Relaxed structures: V3Si

One point defect at a time was put into V3Si: V-on-Si antisite; Si-on-V antisite. The perfect cell has 32 atoms. Its lattice was held, and the atoms relaxed.

A neutral V-on-Si antisite in V3Si (Pm-3n), 32-atom cell, relaxed in r2SCAN (VASP):
{"group": "Im-3", "cell": {"a": 9.365}, "sites": [["Si", "6b", 0, 0, 0.5], ["Si", "8c", 0.25, 0.25, 0.25], ["V", "2a", 0, 0, 0], ["V", "24g", 0, 0.1246, 0.2519], ["V", "24g", 0, 0.3763, 0.2485]]}

A neutral V-on-Si antisite in V3Si (Pm-3n), 32-atom cell, relaxed in PBEsol (VASP):
{"group": "Im-3", "cell": {"a": 9.302}, "sites": [["Si", "6b", 0, 0, 0.5], ["Si", "8c", 0.25, 0.25, 0.25], ["V", "2a", 0, 0, 0], ["V", "24g", 0, 0.125, 0.2514], ["V", "24g", 0, 0.376, 0.2487]]}
